Relaxed structures: Ba2YAg3Bi4

One point defect at a time was put into Ba2YAg3Bi4: Ag vacancy (5-fold site); Ba vacancy; H interstitial. The perfect cell has 30 atoms. Its lattice was held, and the atoms relaxed.

Ba2YAg3Bi4 (P-4m2), relaxed in r2SCAN:
{"group": "P-4m2", "cell": {"a": 5.028, "c": 12.375}, "sites": [["Ag", "1b", 0.5, 0.5, 0], ["Ag", "2g", 0, 0.5, 0.3753], ["Ba", "2g", 0, 0.5, 0.7224], ["Bi", "1c", 0.5, 0.5, 0.5], ["Bi", "1d", 0, 0, 0.5], ["Bi", "2g", 0, 0.5, 0.1432], ["Y", "1a", 0, 0, 0]]}

Ba2YAg3Bi4 (P-4m2), relaxed in PBEsol:
{"group": "P-4m2", "cell": {"a": 4.944, "c": 12.249}, "sites": [["Ag", "1b", 0.5, 0.5, 0], ["Ag", "2g", 0, 0.5, 0.374], ["Ba", "2g", 0, 0.5, 0.7274], ["Bi", "1c", 0.5, 0.5, 0.5], ["Bi", "1d", 0, 0, 0.5], ["Bi", "2g", 0, 0.5, 0.144], ["Y", "1a", 0, 0, 0]]}

Ba2YAg3Bi4 (P-4m2), relaxed in r2SCAN+D3(BJ):
{"group": "P-4m2", "cell": {"a": 4.984, "c": 12.304}, "sites": [["Ag", "1b", 0.5, 0.5, 0], ["Ag", "2g", 0, 0.5, 0.3746], ["Ba", "2g", 0, 0.5, 0.7245], ["Bi", "1c", 0.5, 0.5, 0.5], ["Bi", "1d", 0, 0, 0.5], ["Bi", "2g", 0, 0.5, 0.1438], ["Y", "1a", 0, 0, 0]]}

A neutral Ag vacancy (5-fold site) in Ba2YAg3Bi4 (P-4m2), 30-atom cell, relaxed in r2SCAN:
29
Lattice="5.0278 5.0278 0 -5.0278 10.0556 0 0 0 12.3747" pbc="T T T"
Y 0 10.056 0.004
Bi 2.514 5.028 1.739
Bi -2.517 5.041 1.78
Bi -2.511 10.042 1.78
Ba 0 2.514 3.347
Ba 0.029 7.519 3.524
Ba -0.029 12.592 3.524
Ag 2.514 5.028 4.606
Ag -2.507 5.026 4.668
Ag -2.521 10.057 4.668
Bi -0.035 0.143 6.231
Bi 2.367 2.549 6.234
Bi 0.035 4.885 6.231
Bi -2.514 7.542 6.217
Bi 2.661 7.506 6.234
Bi 0 10.056 6.203
Ag 0.054 7.498 7.664
Ag -0.054 12.613 7.664
Ba -2.498 5.01 8.93
Ba -2.53 10.073 8.93
Ba 2.514 5.028 8.985
Bi 0 2.514 10.588
Bi 0.009 7.554 10.575
Bi -0.009 12.558 10.575
Ag 2.485 2.492 12.335
Ag -2.514 7.542 12.332
Ag 2.543 7.563 12.335
Y -0.013 5.032 12.359
Y -5.014 10.051 12.359

A neutral Ag vacancy (5-fold site) in Ba2YAg3Bi4 (P-4m2), 30-atom cell, relaxed in PBEsol:
29
Lattice="4.9438 4.9438 0 -4.9438 9.8875 0 0 0 12.2488" pbc="T T T"
Y 0 9.888 0.008
Bi 2.472 4.944 1.747
Bi -2.465 4.948 1.763
Bi -2.479 9.883 1.763
Ba 0 2.472 3.292
Ba 0.026 7.39 3.42
Ba -0.026 12.385 3.42
Ag -2.457 4.929 4.595
Ag 2.472 4.944 4.578
Ag -2.487 9.902 4.595
Bi -2.472 7.416 6.137
Bi 0 9.888 6.13
Bi -0.015 0.123 6.189
Bi 2.353 2.488 6.193
Bi 0.015 4.821 6.189
Bi 2.591 7.399 6.193
Ag 0.034 7.383 7.619
Ag -0.034 12.392 7.619
Ba -2.471 4.94 8.91
Ba 2.472 4.944 8.938
Ba -2.473 9.891 8.91
Bi 0 2.472 10.4
Bi 0.006 7.426 10.464
Bi -0.006 12.349 10.464
Y -0.001 0.017 12.219
Ag 2.429 2.464 12.186
Y 0.001 4.927 12.219
Ag -2.472 7.416 12.219
Ag 2.515 7.424 12.186

A neutral Ba vacancy in Ba2YAg3Bi4 (P-4m2), 30-atom cell, relaxed in r2SCAN:
29
Lattice="5.0278 5.0278 0 -5.0278 10.0556 0 0 0 12.3747" pbc="T T T"
Ag -2.514 7.542 0.04
Y 0.034 0.061 0.079
Y -0.034 4.967 0.079
Bi 2.514 5.028 1.733
Bi -2.453 10.031 1.775
Bi 2.453 10.08 1.775
Ba 0.037 7.522 3.413
Ba -0.037 12.59 3.413
Ag -2.511 5.036 4.645
Ag 2.514 5.028 4.604
Ag -2.516 10.047 4.645
Bi -0.011 0.037 6.161
Bi 2.473 2.524 6.156
Bi 0.011 4.991 6.161
Bi -2.514 7.542 6.211
Bi 2.555 7.532 6.156
Bi 0 10.056 6.209
Ag 0.059 7.484 7.713
Ag -0.059 12.627 7.713
Ag 0 2.514 7.767
Ba -2.499 5.016 8.95
Ba 2.514 5.028 8.974
Ba -2.529 10.067 8.95
Bi 0 2.514 10.62
Bi -0.024 7.495 10.613
Bi 0.024 12.616 10.613
Y 0 10.056 12.338
Ag 2.455 7.514 12.368
Ag -2.455 12.597 12.368

A neutral Ba vacancy in Ba2YAg3Bi4 (P-4m2), 30-atom cell, relaxed in PBEsol:
29
Lattice="4.9438 4.9438 0 -4.9438 9.8875 0 0 0 12.2488" pbc="T T T"
Ag -2.472 7.416 0.04
Y 0.033 0.053 0.066
Y -0.033 4.89 0.066
Bi 2.472 4.944 1.728
Bi -2.419 9.872 1.768
Bi 2.419 9.903 1.768
Ba 0.029 7.393 3.321
Ba -0.029 12.382 3.321
Ag 2.472 4.944 4.548
Ag -2.477 4.961 4.581
Ag -2.466 9.87 4.581
Bi -0.003 0.025 6.098
Bi 2.444 2.474 6.091
Bi 0.003 4.919 6.098
Bi 2.5 7.414 6.091
Bi 0 9.888 6.147
Bi -2.472 7.416 6.154
Ag 0 2.472 7.69
Ag 0.053 7.365 7.658
Ag -0.053 12.41 7.658
Ba -2.461 4.931 8.919
Ba 2.472 4.944 8.925
Ba -2.482 9.901 8.919
Bi 0 2.472 10.494
Bi -0.027 7.372 10.493
Bi 0.027 12.403 10.493
Ag 2.413 7.393 12.23
Y 0 9.888 12.213
Ag -2.413 12.382 12.23

A neutral H interstitial in Ba2YAg3Bi4 (P-4m2), 30-atom cell, relaxed in r2SCAN:
31
Lattice="5.0278 5.0278 0 -5.0278 10.0556 0 0 0 12.3747" pbc="T T T"
Ag 2.242 2.547 0.043
Ag 2.514 7.623 0.024
Ag -2.242 7.671 0.043
Y 0.023 10.556 0.058
Y -0.023 14.745 0.058
H 0 12.651 0.917
Bi -2.444 5.113 1.746
Bi 2.444 5.104 1.746
Bi -2.514 10.137 1.766
Ba -0.02 2.575 3.336
Ba 0.02 7.643 3.336
Ba 0 12.651 3.475
Ag -2.475 5.102 4.603
Ag 2.475 5.116 4.603
Ag -2.514 10.137 4.633
Bi -0.033 0.134 6.123
Bi 2.444 2.608 6.134
Bi -2.444 7.61 6.134
Bi 0.033 10.084 6.123
Bi 0 5.109 6.189
Bi 2.514 7.623 6.161
Ag 0 12.651 7.492
Ag -0.02 2.594 7.772
Ag 0.02 7.624 7.772
Ba -2.538 5.138 8.926
Ba 2.538 5.08 8.926
Ba -2.514 10.137 8.89
Bi 0 12.651 10.265
Bi -0.084 2.45 10.652
Bi 0.084 7.767 10.652
Y 0 5.109 12.273

A neutral H interstitial in Ba2YAg3Bi4 (P-4m2), 30-atom cell, relaxed in PBEsol:
31
Lattice="4.9438 4.9438 0 -4.9438 9.8875 0 0 0 12.2488" pbc="T T T"
Ag 2.472 7.495 0.031
Y 0.025 10.325 0.046
Y -0.025 14.553 0.046
H 0 12.439 0.863
Bi -2.407 5.032 1.743
Bi 2.407 5.015 1.743
Bi -2.472 9.967 1.751
Ba -0.02 2.528 3.26
Ba 0.02 7.519 3.26
Ba 0 12.439 3.38
Ag -2.434 5.017 4.548
Ag 2.434 5.03 4.548
Ag -2.472 9.967 4.562
Bi -0.025 0.121 6.067
Bi 2.413 2.556 6.08
Bi 0 5.024 6.132
Bi -2.413 7.491 6.08
Bi 2.472 7.495 6.105
Bi 0.025 9.926 6.067
Ag 0 12.439 7.461
Ag -0.019 2.544 7.707
Ag 0.019 7.503 7.707
Ba 2.481 4.995 8.895
Ba -2.481 5.052 8.895
Ba -2.472 9.967 8.866
Bi 0 12.439 10.19
Bi -0.076 2.413 10.534
Bi 0.076 7.634 10.534
Ag 2.281 2.512 12.24
Y 0 5.024 12.153
Ag -2.281 7.535 12.24

A neutral H interstitial in Ba2YAg3Bi4 (P-4m2), 30-atom cell, relaxed in r2SCAN+D3(BJ):
31
Lattice="4.9841 4.9841 0 -4.9841 9.9682 0 0 0 12.3044" pbc="T T T"
Ag 2.26 2.528 0.005
Ag -2.26 7.601 0.005
Ag 2.492 7.557 0.034
Y 0.025 10.442 0.054
Y -0.025 14.639 0.054
H 0 12.541 0.903
Bi -2.423 5.071 1.745
Bi 2.423 5.058 1.745
Bi -2.492 10.049 1.758
Ba -0.019 2.55 3.299
Ba 0.019 7.579 3.299
Ba 0 12.541 3.438
Ag -2.453 5.058 4.571
Ag 2.453 5.071 4.571
Ag -2.492 10.049 4.595
Bi -0.031 0.131 6.092
Bi 2.424 2.583 6.104
Bi -2.424 7.546 6.104
Bi 2.492 7.557 6.129
Bi 0.031 9.998 6.092
Bi 0 5.064 6.157
Ag 0 12.541 7.465
Ag -0.021 2.57 7.739
Ag 0.021 7.559 7.739
Ba 2.507 5.034 8.901
Ba -2.507 5.095 8.901
Ba -2.492 10.049 8.867
Bi 0 12.541 10.216
Bi -0.084 2.428 10.585
Bi 0.084 7.701 10.585
Y 0 5.064 12.203
